Trigonal Ge2ScInS5 from first principles

Ge2ScInS5 was derived from Ge2SbGaTe5 (P3m1; itself made from Ge2Sb2Te5 by substitution) by replacing Ga by In, then rearranging the In and Ge atoms into a pattern of space group P3m1, then replacing Te by S, then replacing Sb by Sc.

The geometry is from r2SCAN+rVV10 (our DFT code, 500 eV cutoff) under symmetry constraints. Values from rVV10 (our DFT code) follow a separate relaxation.

Computing times, on virtual CPUs of a shared Intel Xeon (Granite Rapids) server
Method | k-points | One run
r2SCAN+rVV10 (our DFT code) | 7×7×1 | 98 s on 4 CPUs
rVV10 (our DFT code) | 7×7×1 | 2.6 min on 1 CPU
One run is the wall time to compute the 18-atom cell from scratch, at fixed geometry with those k-points, plus any analysis of its bands, orbitals and charges, which differs between methods.

The formation energy's elemental references include the S8 molecule.

The crystal is trigonal (P3m1). Its primitive cell in POSCAR format:
Ge2ScInS5
1.0
-1.8576 3.2175 0
-1.8576 -3.2175 0
0 0 33.0696
Ge In Sc S
4 2 2 10
Direct
0 0 0.1709
0 0 0.6783
0.3333 0.6667 0.9435
0.6667 0.3333 0.5656
0.3333 0.6667 0.4425
0.6667 0.3333 0.0452
0 0 0.3364
0 0 0.8432
0 0 0.9912
0 0 0.4817
0.6667 0.3333 0.3886
0.6667 0.3333 0.8952
0.3333 0.6667 0.0841
0.3333 0.6667 0.6034
0.3333 0.6667 0.3
0.3333 0.6667 0.8066
0.6667 0.3333 0.2084
0.6667 0.3333 0.7151

At 0 K, rVV10 finds a vibration that is very soft or unstable.

Property | r2SCAN+rVV10 | rVV10
Formation energy (eV/atom) | −0.923 | −0.885
Volume per atom (Å³) | 21.96 | 22.50
Bulk modulus (GPa) | 32 | n/a
Shear modulus (GPa) | 14 | n/a
Highest TO phonon at Γ (cm⁻¹) | n/a | 325

It has no band gap in r2SCAN+rVV10. Local-orbital LDA in the program CP2K disagrees on the volume per atom, giving 19.93 Å³.